Computed properties of Ta2CuCo3Ni2 (Cmmm)

This crystal was modelled from Ta2RuCo5 (Cmmm; itself made from TaCo3 by substitution) by replacing 40% of the Co by Ni in an ordered pattern, then replacing Ru by Cu.

How was it computed?
We optimised the atoms and lattice with plane-wave r2SCAN in our DFT code, keeping the symmetry. For comparison we relaxed it with the hybrid HSE06 (our DFT code), PBEsol (our DFT code) and the machine-learned potential MACE-MPA-0.

Computing times, on virtual CPUs of a shared AMD EPYC server
Method | k-points | One run
r2SCAN (our DFT code) | 7×7×10 | 77 s on 1 CPU
PBEsol (our DFT code) | 7×7×10 | 57 s on 1 CPU
mBEEF (VASP) | 7×7×10 | not given
r2SCAN (our DFT code, second run) | 7×7×10 | 88 s on 2 CPUs
HSE06 (our DFT code) | 6×6×8 | 48 s on 6 CPUs
HSE12s (our DFT code) | 6×6×8 | 3.1 min on 4 CPUs
MACE-MPA-0 | n/a | under 1 s on 1 CPU
PBEsol+DMFT (w2dynamics) | 10×8×8 | not given
One run is the wall time to compute the 8-atom cell from scratch, at fixed geometry with those k-points, plus any analysis of its bands, orbitals and charges, which differs between methods. DMFT's k-points and times are for primitive cells, which can have fewer atoms, and one run covers its bands and all the iterations of its loop.

The properties listed below are for a state with no moment on Co or Ni. HSE06 tends to make a metal's bands too wide and its moments too large, so a GGA is often nearer to measurement. The density of states is a broadened average over interpolated bands, and can be 20% or more from the value at the Fermi level itself.

Where are the atoms?
The crystal is orthorhombic (Cmmm). Its primitive cell in POSCAR format:
Ta2CuCo3Ni2
1.0
3.549 -3.5988 0
3.549 3.5988 0
0 0 3.7505
Co Ni Cu Ta
3 2 1 2
Direct
0 0 0.5
0.2583 0.2583 0
0.7417 0.7417 0
0.5 0 0.5
0 0.5 0.5
0.5 0.5 0.5
0.2352 0.7648 0
0.7648 0.2352 0

What does the calculation predict?
Property | r2SCAN | HSE06 | PBEsol | MACE-MPA-0
Formation energy (eV/atom) | −0.127 | 0.070 | −0.257 | −0.221
Volume per atom (Å³) | 11.98 | 11.90 | 11.87 | 12.37
Bulk modulus (GPa) | 245 | n/a | 248 | 232
Density of states at E_F (states/eV per atom) | 0.32 | 0.24 | 0.36 | n/a
Shear modulus (GPa) | 118 | n/a | 120 | 111
Debye temperature from elasticity (K) | 447 | n/a | 450 | 436
Highest phonon at Γ (cm⁻¹) | n/a | 291 | 290 | 269

It has no band gap in r2SCAN. It has none in HSE06 or HSE12s either. Dynamical mean-field theory (PBEsol+DMFT in w2dynamics; U = 7.3 eV and J = 0.88 eV on Co d; U = 9.4 eV and J = 0.98 eV on Cu d; U = 8.5 eV and J = 0.93 eV on Ni d) describes the paramagnet at 600 K. Such results depend on U and J. The paramagnet is a Fermi liquid. It has a mass enhancement of 1.1 and no large unscreened d moment.

What is known of its stability?
At 0 K, PBEsol finds no imaginary vibration at the zone centre.